Relaxed structures: Te

A uniaxial stress strained pure Te along [1-100]. Positive strain is tensile. The atoms and the rest of the lattice relaxed, so that the only stress is the imposed one.

Te (P3121), +1% uniaxial strain along [1-100], relaxed in PBE+D3(BJ) (VASP):
{"group": "C2", "cell": {"a": 7.54, "b": 4.3, "c": 5.957, "beta": 90.3}, "sites": [["Te", "2a", 0, 0.2857, 0], ["Te", "4c", 0.142, 0.8572, 0.6668]]}

Te (P3121), +2% uniaxial strain along [1-100], relaxed in PBE+D3(BJ) (VASP):
{"group": "C2", "cell": {"a": 7.614, "b": 4.291, "c": 5.938, "beta": 90.58}, "sites": [["Te", "2a", 0, 0.2858, 0], ["Te", "4c", 0.1411, 0.8571, 0.6669]]}

Te (P3121), +3% uniaxial strain along [1-100], relaxed in PBE+D3(BJ) (VASP):
{"group": "C2", "cell": {"a": 7.689, "b": 4.284, "c": 5.919, "beta": 90.86}, "sites": [["Te", "2a", 0, 0.2861, 0], ["Te", "4c", 0.1402, 0.857, 0.667]]}

Te (P3121), +3% uniaxial strain along [1-100], other dimensions held, relaxed in PBE+D3(BJ) (VASP):
{"group": "C2", "cell": {"a": 7.689, "b": 4.31, "c": 5.975, "beta": 90.0}, "sites": [["Te", "2a", 0, 0.7155, 0], ["Te", "4c", 0.138, 0.1423, 0.3341]]}
